Relaxed structures: Ti4C3Bi

The amount of As in Ti4C3Bi was varied, by putting it in place of one Bi atom in cells of 64 and 32 atoms. In each cell the atoms and the lattice relaxed.

As substituting for Bi in Ti4C3Bi (P63/mmc), 12.5% As, relaxed in r2SCAN:
{"group": "P-6m2", "cell": {"a": 6.331, "c": 23.521}, "sites": [["As", "1a", 0, 0, 0], ["Bi", "1f", "2/3", "1/3", 0.5], ["Bi", "3j", 0.0008, 0.5004, 0], ["Bi", "3k", 0.1666, 0.3332, 0.5], ["C", "2g", 0, 0, 0.3543], ["C", "2h", "1/3", "2/3", 0.2472], ["C", "2i", "2/3", "1/3", 0.1394], ["C", "6n", 0.1663, 0.3327, 0.1408], ["C", "6n", 0.3336, 0.1668, 0.2473], ["C", "6n", 0.5001, 0.0001, 0.3544], ["Ti", "2g", 0, 0, 0.1975], ["Ti", "2h", "1/3", "2/3", 0.0986], ["Ti", "2h", "1/3", "2/3", 0.3967], ["Ti", "2i", "2/3", "1/3", 0.2972], ["Ti", "6n", 0.1667, 0.3335, 0.2973], ["Ti", "6n", 0.3273, 0.1637, 0.097], ["Ti", "6n", 0.3332, 0.1666, 0.3968], ["Ti", "6n", 0.5005, 0.001, 0.1971]]}

As substituting for Bi in Ti4C3Bi (P63/mmc), 12.5% As, relaxed in PBEsol:
{"group": "P-6m2", "cell": {"a": 6.28, "c": 23.318}, "sites": [["As", "1a", 0, 0, 0], ["Bi", "1f", "2/3", "1/3", 0.5], ["Bi", "3j", 0.001, 0.5005, 0], ["Bi", "3k", 0.1666, 0.3333, 0.5], ["C", "2g", 0, 0, 0.354], ["C", "2h", "1/3", "2/3", 0.2476], ["C", "2i", "2/3", "1/3", 0.1403], ["C", "6n", 0.1664, 0.3327, 0.1417], ["C", "6n", 0.3335, 0.1668, 0.2476], ["C", "6n", 0.5001, 0.0001, 0.3541], ["Ti", "2g", 0, 0, 0.1978], ["Ti", "2h", "1/3", "2/3", 0.0989], ["Ti", "2h", "1/3", "2/3", 0.3973], ["Ti", "2i", "2/3", "1/3", 0.2977], ["Ti", "6n", 0.1668, 0.3335, 0.2977], ["Ti", "6n", 0.3273, 0.1637, 0.0973], ["Ti", "6n", 0.3332, 0.1666, 0.3973], ["Ti", "6n", 0.5006, 0.0011, 0.1975]]}

As substituting for Bi in Ti4C3Bi (P63/mmc), 12.5% As, relaxed in HSE06:
{"group": "P-6m2", "cell": {"a": 6.289, "c": 23.431}, "sites": [["As", "1a", 0, 0, 0], ["Bi", "1f", "2/3", "1/3", 0.5], ["Bi", "3j", 0.0007, 0.5004, 0], ["Bi", "3k", 0.1666, 0.3333, 0.5], ["C", "2g", 0, 0, 0.3536], ["C", "2h", "1/3", "2/3", 0.2467], ["C", "2i", "2/3", "1/3", 0.1391], ["C", "6n", 0.1663, 0.3326, 0.1405], ["C", "6n", 0.3336, 0.1668, 0.2467], ["C", "6n", 0.5001, 0.0002, 0.3537], ["Ti", "2g", 0, 0, 0.1971], ["Ti", "2h", "1/3", "2/3", 0.0981], ["Ti", "2h", "1/3", "2/3", 0.396], ["Ti", "2i", "2/3", "1/3", 0.2967], ["Ti", "6n", 0.1667, 0.3334, 0.2967], ["Ti", "6n", 0.3273, 0.1636, 0.0964], ["Ti", "6n", 0.3331, 0.1665, 0.3961], ["Ti", "6n", 0.5005, 0.0011, 0.1967]]}

As substituting for Bi in Ti4C3Bi (P63/mmc), 25% As, relaxed in r2SCAN:
{"group": "P-6m2", "cell": {"a": 3.167, "c": 46.381}, "sites": [["As", "1a", 0, 0, 0], ["Bi", "1b", 0, 0, 0.5], ["Bi", "2h", "1/3", "2/3", 0.2448], ["C", "2g", 0, 0, 0.1711], ["C", "2g", 0, 0, 0.3182], ["C", "2h", "1/3", "2/3", 0.063], ["C", "2h", "1/3", "2/3", 0.4266], ["C", "2i", "2/3", "1/3", 0.1168], ["C", "2i", "2/3", "1/3", 0.3724], ["Ti", "2g", 0, 0, 0.0914], ["Ti", "2g", 0, 0, 0.3978], ["Ti", "2h", "1/3", "2/3", 0.1423], ["Ti", "2h", "1/3", "2/3", 0.3471], ["Ti", "2i", "2/3", "1/3", 0.0402], ["Ti", "2i", "2/3", "1/3", 0.1928], ["Ti", "2i", "2/3", "1/3", 0.2966], ["Ti", "2i", "2/3", "1/3", 0.4483]]}

As substituting for Bi in Ti4C3Bi (P63/mmc), 25% As, relaxed in PBEsol:
{"group": "P-6m2", "cell": {"a": 3.14, "c": 46.055}, "sites": [["As", "1a", 0, 0, 0], ["Bi", "1b", 0, 0, 0.5], ["Bi", "2h", "1/3", "2/3", 0.2451], ["C", "2g", 0, 0, 0.1712], ["C", "2g", 0, 0, 0.3187], ["C", "2h", "1/3", "2/3", 0.0637], ["C", "2h", "1/3", "2/3", 0.4264], ["C", "2i", "2/3", "1/3", 0.1173], ["C", "2i", "2/3", "1/3", 0.3726], ["Ti", "2g", 0, 0, 0.0919], ["Ti", "2g", 0, 0, 0.3979], ["Ti", "2h", "1/3", "2/3", 0.1428], ["Ti", "2h", "1/3", "2/3", 0.3472], ["Ti", "2i", "2/3", "1/3", 0.0409], ["Ti", "2i", "2/3", "1/3", 0.1932], ["Ti", "2i", "2/3", "1/3", 0.2968], ["Ti", "2i", "2/3", "1/3", 0.4484]]}

As substituting for Bi in Ti4C3Bi (P63/mmc), 25% As, relaxed in HSE06:
{"group": "P-6m2", "cell": {"a": 3.148, "c": 46.079}, "sites": [["As", "1a", 0, 0, 0], ["Bi", "1b", 0, 0, 0.5], ["Bi", "2h", "1/3", "2/3", 0.2448], ["C", "2g", 0, 0, 0.1712], ["C", "2g", 0, 0, 0.3181], ["C", "2h", "1/3", "2/3", 0.063], ["C", "2h", "1/3", "2/3", 0.4266], ["C", "2i", "2/3", "1/3", 0.1168], ["C", "2i", "2/3", "1/3", 0.3723], ["Ti", "2g", 0, 0, 0.0914], ["Ti", "2g", 0, 0, 0.3978], ["Ti", "2h", "1/3", "2/3", 0.1424], ["Ti", "2h", "1/3", "2/3", 0.347], ["Ti", "2i", "2/3", "1/3", 0.0401], ["Ti", "2i", "2/3", "1/3", 0.193], ["Ti", "2i", "2/3", "1/3", 0.2963], ["Ti", "2i", "2/3", "1/3", 0.4484]]}
